SnZrO3 (Amm2)

SnZrO3 was derived from PbZrO3 (Amm2) by replacing Pb by Sn.

How was it computed?
Structure relaxed by PBEsol in the program GPAW. Also run on that structure: the hybrid HSE06 (VASP). Relaxed separately: the machine-learned potential SevenNet-l3i5 and r2SCAN (VASP).

Computing times, on virtual CPUs of a shared AMD EPYC server
Method | k-points | One run
PBEsol (GPAW) | 6×6×6 | 93 s on 2 CPUs
r2SCAN (VASP) | 6×6×6 | not given
TASK (VASP) | 6×6×6 | not given
HSE06 (VASP) | 3×3×3 | not given
RPA@r2SCAN (VASP) | n/a | not given
HSE06+BSE (VASP) | 7×7×7 | not given
SevenNet-l3i5 | n/a | under 1 s on 1 CPU
One run is the wall time to compute the 5-atom cell from scratch, at fixed geometry with those k-points, plus any analysis of its bands, orbitals and charges, which differs between methods. The time of a method with +BSE in its name includes its semilocal bands and screening, but not the run whose gap it borrows. The RPA's time for a cell covers about twenty starts of its program, on the primitive cell and several k-meshes, which count as one run.

A machine-learned potential finds that this structure, once disturbed, distorts and gains at least 20 meV per atom. Optical values are for the mean permittivity over polarisations, from direct transitions, broadened by 0.1 eV or more, and lack excitons, local fields and phonons. They have a k-mesh of their own (16×16×16), which can leave them a few per cent off. For HSE06 they come from its own bands, often on a coarser mesh. The onset of absorption is not the band gap. In tests on known crystals, it was typically 23% too low in PBEsol and 8% too low in r2SCAN, but 9% too high with the hybrid HSE06. In tests on transparent crystals, the index at 589 nm was typically 11% too high in PBEsol and 6% too high in r2SCAN, and 3 or 4% off with the hybrid HSE06. In tests on known crystals, the index and extinction at 193 nm were typically 0.1 off, and at times 0.6. A method whose gap is too narrow can find absorption in a crystal that is really transparent at that wavelength.

Where are the atoms?
The crystal is orthorhombic (Amm2). Its primitive cell in POSCAR format:
SnZrO3
1.0
4.0384 0 0
0 2.9371 3.0008
0 -2.9371 3.0008
O Zr Sn
3 1 1
Direct
0 0.6271 0.6271
0.5 0.6294 0.0846
0.5 0.0846 0.6294
0.5 0.5553 0.5553
0 0.9855 0.9855

Zr has 6 O at 1.99 to 2.25 Å; Sn has 5 O at 2.15 to 2.54 Å.

What does the calculation predict?
Band gap (eV): PBEsol gives 1.92, HSE06 gives 2.86, r2SCAN gives 2.38
Formation energy (eV/atom): PBEsol gives −2.514, SevenNet-l3i5 gives −2.386, r2SCAN gives −2.668
Volume per atom (Å³): PBEsol gives 14.24, SevenNet-l3i5 gives 15.16, r2SCAN gives 14.56
Onset of strong absorption (10 per μm), in eV: PBEsol gives 3.07, HSE06 gives 3.68, r2SCAN gives 3.50
Reflectance at 589 nm (%): PBEsol gives 22.3, HSE06 gives 15.8, r2SCAN gives 18.7
Refractive index at 589 nm: PBEsol gives 2.79, HSE06 gives 2.32, r2SCAN gives 2.52
Extinction coefficient at 193 nm: PBEsol gives 2.08, HSE06 gives 0.88, r2SCAN gives 2.04

In PBEsol the gap is indirect; the valence edge is mainly O p and Sn s; the conduction edge is mainly Sn p. Excitons were added by the Bethe-Salpeter equation (HSE06+BSE, in VASP), on r2SCAN bands moved rigidly to the gap of HSE06. The equation's k-mesh and limited bands can put its refractive index 5% off, or 10% near the absorption edge. HSE06's gap is often 1 to 3 eV too narrow in a wide-gap crystal, and about 1 eV in a thin film, which puts the excitons too low by as much, and an index up to 15% too high. In HSE06+BSE, the mean refractive index at 589 nm is 2.65.

What is known of its stability?
At 0 K, PBEsol in the program VASP finds it unstable, with imaginary vibration at the zone centre (down to 142i cm⁻¹). The RPA's numerical error is about 5 meV per atom in a crystal with a clear gap and 15 in one without, or at times three times that, so it doesn't resolve smaller differences. In RPA@r2SCAN (VASP), at the PBEsol geometry and so with some strain energy, this crystal's formation energy from the elements is −2.599 eV/atom.